Relaxed structures: CsPbF3

A uniaxial stress strained CsPbF3 along [111]. Positive strain is tensile. The atoms and the rest of the lattice relaxed, so that the only stress is the imposed one.

CsPbF3 (Pm-3m), unstable to distortion according to a learned potential, relaxed in LDA (GPAW):
{"group": "Pm-3m", "cell": {"a": 4.718}, "sites": [["Cs", "1b", 0.5, 0.5, 0.5], ["F", "3d", 0, 0, 0.5], ["Pb", "1a", 0, 0, 0]]}

CsPbF3 (Pm-3m), -1% uniaxial strain along [111], relaxed in LDA (GPAW):
{"group": "R-3m", "cell": {"a": 6.699, "c": 8.089}, "sites": [["Cs", "3b", 0, 0, 0.5], ["F", "9d", 0, 0.5, 0.5], ["Pb", "3a", 0, 0, 0]]}

CsPbF3 (Pm-3m), -0.5% uniaxial strain along [111], relaxed in LDA (GPAW):
{"group": "R-3m", "cell": {"a": 6.685, "c": 8.13}, "sites": [["Cs", "3b", 0, 0, 0.5], ["F", "9d", 0, 0.5, 0.5], ["Pb", "3a", 0, 0, 0]]}

CsPbF3 (Pm-3m), +0.5% uniaxial strain along [111], relaxed in LDA (GPAW):
{"group": "R-3m", "cell": {"a": 6.658, "c": 8.212}, "sites": [["Cs", "3b", 0, 0, 0.5], ["F", "9d", 0, 0.5, 0.5], ["Pb", "3a", 0, 0, 0]]}

CsPbF3 (Pm-3m), +1% uniaxial strain along [111], relaxed in LDA (GPAW):
{"group": "R-3m", "cell": {"a": 6.644, "c": 8.253}, "sites": [["Cs", "3b", 0, 0, 0.5], ["F", "9d", 0, 0.5, 0.5], ["Pb", "3a", 0, 0, 0]]}

CsPbF3 (Pm-3m), +1% uniaxial strain along [111], other dimensions held, relaxed in LDA (GPAW):
{"group": "R-3m", "cell": {"a": 6.672, "c": 8.253}, "sites": [["Cs", "3b", 0, 0, 0.5], ["F", "9d", 0, 0.5, 0.5], ["Pb", "3a", 0, 0, 0]]}
